Relaxed structures: TiW2N3

In TiW2N3, every W atom was replaced by Nb or Ta. Each began in the structure of TiW2N3, and the atoms and the lattice relaxed within its symmetry.

TiW2N3 (P-6m2), relaxed in PBEsol (our DFT code):
{"group": "P-6m2", "cell": {"a": 2.851, "c": 8.392}, "sites": [["N", "1e", "2/3", "1/3", 0], ["N", "2i", "2/3", "1/3", 0.3306], ["Ti", "1b", 0, 0, 0.5], ["W", "2g", 0, 0, 0.1696]]}

TiW2N3 (P-6m2), relaxed in LDA (GPAW):
{"group": "P-6m2", "cell": {"a": 2.832, "c": 8.325}, "sites": [["N", "1e", "2/3", "1/3", 0], ["N", "2i", "2/3", "1/3", 0.3299], ["Ti", "1b", 0, 0, 0.5], ["W", "2g", 0, 0, 0.1695]]}

TiW2N3 (P-6m2), relaxed in r2SCAN (our DFT code):
{"group": "P-6m2", "cell": {"a": 2.867, "c": 8.431}, "sites": [["N", "1e", "2/3", "1/3", 0], ["N", "2i", "2/3", "1/3", 0.3288], ["Ti", "1b", 0, 0, 0.5], ["W", "2g", 0, 0, 0.1694]]}

TiW2N3 (P-6m2), relaxed in PBE (SIESTA):
{"group": "P-6m2", "cell": {"a": 2.881, "c": 8.493}, "sites": [["N", "1e", "2/3", "1/3", 0], ["N", "2i", "2/3", "1/3", 0.3299], ["Ti", "1b", 0, 0, 0.5], ["W", "2g", 0, 0, 0.1694]]}

TiNb2N3 (P-6m2), relaxed in LDA (GPAW):
{"group": "P-6m2", "cell": {"a": 2.893, "c": 8.301}, "sites": [["N", "1e", "2/3", "1/3", 0], ["N", "2i", "2/3", "1/3", 0.3368], ["Nb", "2g", 0, 0, 0.1708], ["Ti", "1b", 0, 0, 0.5]]}

TiTa2N3 (P-6m2), relaxed in PBEsol (our DFT code):
{"group": "P-6m2", "cell": {"a": 2.911, "c": 8.406}, "sites": [["N", "1e", "2/3", "1/3", 0], ["N", "2i", "2/3", "1/3", 0.3367], ["Ta", "2g", 0, 0, 0.1713], ["Ti", "1b", 0, 0, 0.5]]}

TiTa2N3 (P-6m2), relaxed in LDA (GPAW):
{"group": "P-6m2", "cell": {"a": 2.891, "c": 8.341}, "sites": [["N", "1e", "2/3", "1/3", 0], ["N", "2i", "2/3", "1/3", 0.3362], ["Ta", "2g", 0, 0, 0.1712], ["Ti", "1b", 0, 0, 0.5]]}

TiTa2N3 (P-6m2), relaxed in PBE (SIESTA):
{"group": "P-6m2", "cell": {"a": 2.941, "c": 8.497}, "sites": [["N", "1e", "2/3", "1/3", 0], ["N", "2i", "2/3", "1/3", 0.3361], ["Ta", "2g", 0, 0, 0.171], ["Ti", "1b", 0, 0, 0.5]]}

TiNb2N3 (P-6m2), held on the lattice of TiW2N3, relaxed in PBEsol (our DFT code):
{"group": "P-6m2", "cell": {"a": 2.851, "c": 8.392}, "sites": [["N", "1e", "2/3", "1/3", 0], ["N", "2i", "2/3", "1/3", 0.3389], ["Nb", "2g", 0, 0, 0.1712], ["Ti", "1b", 0, 0, 0.5]]}

TiNb2N3 (P-6m2), held on the lattice of TiW2N3, relaxed in LDA (GPAW):
{"group": "P-6m2", "cell": {"a": 2.832, "c": 8.325}, "sites": [["N", "1e", "2/3", "1/3", 0], ["N", "2i", "2/3", "1/3", 0.3377], ["Nb", "2g", 0, 0, 0.171], ["Ti", "1b", 0, 0, 0.5]]}

TiNb2N3 (P-6m2), held on the lattice of TiW2N3, relaxed in PBE (SIESTA):
{"group": "P-6m2", "cell": {"a": 2.881, "c": 8.493}, "sites": [["N", "1e", "2/3", "1/3", 0], ["N", "2i", "2/3", "1/3", 0.3385], ["Nb", "2g", 0, 0, 0.171], ["Ti", "1b", 0, 0, 0.5]]}
